Ge3Sn2Pb3 (Fmm2)

This crystal was modelled from Ge3Si5 (Fmm2; itself made from Si by substitution) by replacing Si by Sn, then replacing 60% of the Sn by Pb in an ordered pattern.

VASP relaxed the cell in r2SCAN, with PBE PAW potentials (Ge_d, Sn_d, Pb_d), a 500 eV cutoff, Gaussian smearing of 0.1 eV. That geometry also served for the hybrid HSE06 (VASP) and AM05 (VASP). A copy was also relaxed with the machine-learned potential SevenNet-l3i5.

Computing times, on virtual CPUs of a shared AMD EPYC server
Method | k-points | One run
r2SCAN (VASP) | 6×6×6 | not given
r2SCAN (GPAW) | 6×6×6 | 7.3 min on 8 CPUs
AM05 (VASP) | 6×6×6 | not given
LAK (VASP) | 6×6×6 | not given
OFR2 (VASP) | 6×6×6 | not given
HSE06 (VASP) | 6×6×6 | not given
SevenNet-l3i5 | n/a | under 1 s on 1 CPU
One run is the wall time to compute the 8-atom cell from scratch, at fixed geometry with those k-points, plus any analysis of its bands, orbitals and charges, which differs between methods. HSE06 (VASP) takes its exact exchange from every second k-point along each axis.

HSE06 tends to make a metal's bands too wide and its moments too large, so a GGA is often nearer to measurement. The density of states is a broadened average over interpolated bands, and can be 20% or more from the value at the Fermi level itself.

data_Ge3Sn2Pb3
_symmetry_space_group_name_H-M 'Fmm2'
_symmetry_Int_Tables_number 42
_cell_length_a 8.986
_cell_length_b 9.062
_cell_length_c 12.817
_cell_angle_alpha 90
_cell_angle_beta 90
_cell_angle_gamma 90
loop_
_atom_site_label
_atom_site_fract_x
_atom_site_fract_y
_atom_site_fract_z
Pb1 0.25 0.25 0.1336
Sn1 0 0.2315 0.4932
Pb2 0 0 0.8693
Ge1 0 0 0.3655
Ge2 0.2329 0 0.2558

At 0 K, SevenNet-l3i5 finds no imaginary vibration in a supercell of 64 atoms. In r2SCAN it is unstable against its elements.

Formation energy (eV/atom): r2SCAN gives 0.172, SevenNet-l3i5 gives 0.163
Volume per atom (Å³): r2SCAN gives 32.61, SevenNet-l3i5 gives 34.32
Bulk modulus (GPa): SevenNet-l3i5 gives 37
Density of states within 0.4 eV of E_F (states/eV per atom): r2SCAN gives 0.16, HSE06 gives 0.12, AM05 gives 0.20

It has no band gap in r2SCAN, and the states at the Fermi level are mainly Pb p, Ge p and Sn p. It has none in HSE06 either.